Cubic TaWMoRh from first principles

TaWMoRh was modelled from TaWMoRu (F-43m; itself made from Ta2MoRu by substitution) by replacing Ru by Rh.

PBEsol: plane-wave DFT, gave the structure
MACE-MPA-0: machine-learned potential, relaxed for itself

Computing times, on virtual CPUs of a shared Intel Xeon (Granite Rapids) server
Method | k-points | One run
PBEsol | 10×10×10 | 26 s on 1 CPU
MACE-MPA-0 | n/a | under 1 s on 1 CPU
One run is the wall time to compute the 4-atom cell from scratch, at fixed geometry with those k-points, plus any analysis of its bands, orbitals and charges, which differs between methods.

The density of states is a broadened average over interpolated bands, and can be 20% or more from the value at the Fermi level itself. The Fermi velocity is from interpolated bands, which at times puts it 10 to 20% too low.

The crystal is cubic (F-43m). Its primitive cell in fractional coordinates:
a, b, c = 4.445, 4.445, 4.445 Å; α, β, γ = 60°, 60°, 60°
Mo 0.5 0.5 0.5
Rh 0 0 0
Ta 0.75 0.75 0.75
W 0.25 0.25 0.25

Property | Method and value
Formation energy (eV/atom) | PBEsol gives −0.038, MACE-MPA-0 gives −0.059
Volume per atom (Å³) | PBEsol gives 15.53, MACE-MPA-0 gives 15.92
Bulk modulus (GPa) | PBEsol gives 274, MACE-MPA-0 gives 291
Density of states at E_F (states/eV per atom) | PBEsol gives 1.21
Shear modulus (GPa) | PBEsol gives 83, MACE-MPA-0 gives 55
Debye temperature from elasticity (K) | PBEsol gives 315, MACE-MPA-0 gives 259
Highest phonon at Γ (cm⁻¹) | PBEsol gives 221, MACE-MPA-0 gives 186
Mean Fermi velocity (10⁵ m/s) | PBEsol gives 3.2

It has no band gap in PBEsol, and the states at the Fermi level are mainly W d and Rh d.

At 0 K, PBEsol finds no imaginary vibration at the zone centre.